Relaxed structures: Cu3AsSe4

Biaxial strain was applied to Cu3AsSe4 in the (110) plane. Positive strain is tensile. The atoms and the rest of the lattice relaxed, so that the only stress is the imposed one.

Cu3AsSe4 (I-42m), relaxed in PBEsol (Quantum ESPRESSO):
{"group": "I-42m", "cell": {"a": 5.532, "c": 10.963}, "sites": [["As", "2b", 0, 0, 0.5], ["Cu", "2a", 0, 0, 0], ["Cu", "4d", 0, 0.5, 0.25], ["Se", "8i", 0.2419, 0.2419, 0.1305]]}

Cu3AsSe4 (I-42m), +0.5% biaxial strain in the (110) plane, relaxed in r2SCAN (VASP):
{"group": "Fmm2", "cell": {"a": 7.838, "b": 7.911, "c": 11.113}, "sites": [["As", "4a", 0, 0, 0.5003], ["Cu", "4a", 0, 0, 0.0003], ["Cu", "8b", 0.25, 0.25, 0.2506], ["Se", "8c", 0, 0.246, 0.1284], ["Se", "8d", 0.2463, 0, 0.8708]]}

Cu3AsSe4 (I-42m), +0.5% biaxial strain in the (110) plane, relaxed in PBEsol (Quantum ESPRESSO):
{"group": "Fmm2", "cell": {"a": 7.783, "b": 7.862, "c": 11.019}, "sites": [["As", "4a", 0, 0, 0.4995], ["Cu", "4a", 0, 0, 0.9998], ["Cu", "8b", 0.25, 0.25, 0.2494], ["Se", "8c", 0, 0.2414, 0.8701], ["Se", "8d", 0.2422, 0, 0.1309]]}

Cu3AsSe4 (I-42m), +1% biaxial strain in the (110) plane, relaxed in r2SCAN (VASP):
{"group": "Fmm2", "cell": {"a": 7.803, "b": 7.951, "c": 11.168}, "sites": [["As", "4a", 0, 0, 0.4994], ["Cu", "4a", 0, 0, 0.9994], ["Cu", "8b", 0.25, 0.25, 0.2489], ["Se", "8c", 0, 0.2457, 0.8721], ["Se", "8d", 0.2464, 0, 0.1296]]}

Cu3AsSe4 (I-42m), +1% biaxial strain in the (110) plane, relaxed in PBEsol (Quantum ESPRESSO):
{"group": "Fmm2", "cell": {"a": 7.744, "b": 7.901, "c": 11.074}, "sites": [["As", "4a", 0, 0, 0.501], ["Cu", "4a", 0, 0, 0.0004], ["Cu", "8b", 0.25, 0.25, 0.2512], ["Se", "8c", 0, 0.2409, 0.1293], ["Se", "8d", 0.2425, 0, 0.8687]]}

Cu3AsSe4 (I-42m), +1.5% biaxial strain in the (110) plane, relaxed in r2SCAN (VASP):
{"group": "Fmm2", "cell": {"a": 7.77, "b": 7.99, "c": 11.223}, "sites": [["As", "4a", 0, 0, 0.5008], ["Cu", "4a", 0, 0, 0.001], ["Cu", "8b", 0.25, 0.25, 0.2517], ["Se", "8c", 0, 0.2454, 0.1274], ["Se", "8d", 0.2464, 0, 0.8701]]}

Cu3AsSe4 (I-42m), +1.5% biaxial strain in the (110) plane, relaxed in PBEsol (Quantum ESPRESSO):
{"group": "Fmm2", "cell": {"a": 7.705, "b": 7.94, "c": 11.128}, "sites": [["As", "4a", 0, 0, 0.5014], ["Cu", "4a", 0, 0, 0.0007], ["Cu", "8b", 0.25, 0.25, 0.2518], ["Se", "8c", 0, 0.2404, 0.1288], ["Se", "8d", 0.2428, 0, 0.8684]]}

Cu3AsSe4 (I-42m), +1.5% biaxial strain in the (110) plane, other dimensions held, relaxed in r2SCAN (VASP):
{"group": "Fmm2", "cell": {"a": 7.872, "b": 7.99, "c": 11.223}, "sites": [["As", "4a", 0, 0, 0.5004], ["Cu", "4a", 0, 0, 0.0005], ["Cu", "8b", 0.25, 0.25, 0.2509], ["Se", "8c", 0, 0.2459, 0.1281], ["Se", "8d", 0.2465, 0, 0.8706]]}

Cu3AsSe4 (I-42m), +1.5% biaxial strain in the (110) plane, other dimensions held, relaxed in PBEsol (Quantum ESPRESSO):
{"group": "Fmm2", "cell": {"a": 7.823, "b": 7.94, "c": 11.128}, "sites": [["As", "4a", 0, 0, 0.5007], ["Cu", "4a", 0, 0, 0.0004], ["Cu", "8b", 0.25, 0.25, 0.2508], ["Se", "8c", 0, 0.2412, 0.1296], ["Se", "8d", 0.2424, 0, 0.869]]}
